Relaxed structures: Cr5Te8

Hydrostatic pressure was applied to Cr5Te8. The atoms and the lattice relaxed at each pressure.

Cr5Te8 (P-3m1), at 0.5 GPa, spin-polarized, relaxed in PBE (VASP):
{"group": "P-3m1", "cell": {"a": 7.859, "c": 6.103}, "sites": [["Cr", "1a", 0, 0, 0], ["Cr", "1b", 0, 0, 0.5], ["Cr", "3e", 0, 0.5, 0], ["Te", "2d", "1/3", "2/3", 0.7571], ["Te", "6i", 0.168, 0.336, 0.2497]]}

Cr5Te8 (P-3m1), at 1 GPa, spin-polarized, relaxed in PBE (VASP):
{"group": "P-3m1", "cell": {"a": 7.877, "c": 5.933}, "sites": [["Cr", "1a", 0, 0, 0], ["Cr", "1b", 0, 0, 0.5], ["Cr", "3e", 0, 0.5, 0], ["Te", "2d", "1/3", "2/3", 0.7519], ["Te", "6i", 0.1676, 0.3353, 0.2517]]}

Cr5Te8 (P-3m1), at 2 GPa, spin-polarized, relaxed in PBE (VASP):
{"group": "P-3m1", "cell": {"a": 7.839, "c": 5.872}, "sites": [["Cr", "1a", 0, 0, 0], ["Cr", "1b", 0, 0, 0.5], ["Cr", "3e", 0, 0.5, 0], ["Te", "2d", "1/3", "2/3", 0.7483], ["Te", "6i", 0.1682, 0.3363, 0.2535]]}
